Computed properties of PdNiSn2 (P-3m1)

The starting structure is that of NiAuSn2 (P-3m1), with Au replaced by Pd.

How was it computed?
Structure relaxed by PBE in the program GPAW. Relaxed separately: the machine-learned potential SevenNet-0.

Computing times, on virtual CPUs of a shared server
Method | k-points | One run
PBE (GPAW) | 10×10×7 | 2.1 min on 2 CPUs
revTPSS (VASP) | 10×10×7 | not given
SevenNet-0 | n/a | under 1 s on 1 CPU
One run is the wall time to compute the 4-atom cell from scratch, at fixed geometry with those k-points, plus any analysis of its bands, orbitals and charges, which differs between methods.

The density of states is a broadened average over interpolated bands, and can be 20% or more from the value at the Fermi level itself. The properties listed below are for a state with no moment on Ni. The Fermi velocity is from interpolated bands, which at times puts it 10 to 20% too low.

Where are the atoms?
The crystal is trigonal (P-3m1). Its primitive cell in extended XYZ format, in Å:
4
Lattice="4.0548 0 0 -2.0274 3.5115 0 0 0 5.3491" pbc="T T T"
Ni 0 0 0
Pd 0 0 2.675
Sn 0 2.341 1.216
Sn 2.027 1.171 4.133

What does the calculation predict?
Formation energy (eV/atom): PBE gives −0.371, SevenNet-0 gives −0.403
Volume per atom (Å³): PBE gives 19.04, SevenNet-0 gives 19.26
Bulk modulus (GPa): SevenNet-0 gives 107
Density of states at E_F (states/eV per atom): PBE gives 0.53
Highest phonon at Γ (cm⁻¹): SevenNet-0 gives 189
Mean Fermi velocity (10⁵ m/s): PBE gives 7.1

It has no band gap in PBE, and the states at the Fermi level are mainly Ni d and Sn p.

What is known of its stability?
At 0 K, local-orbital PBEsol in the program SIESTA finds no imaginary vibration at the zone centre.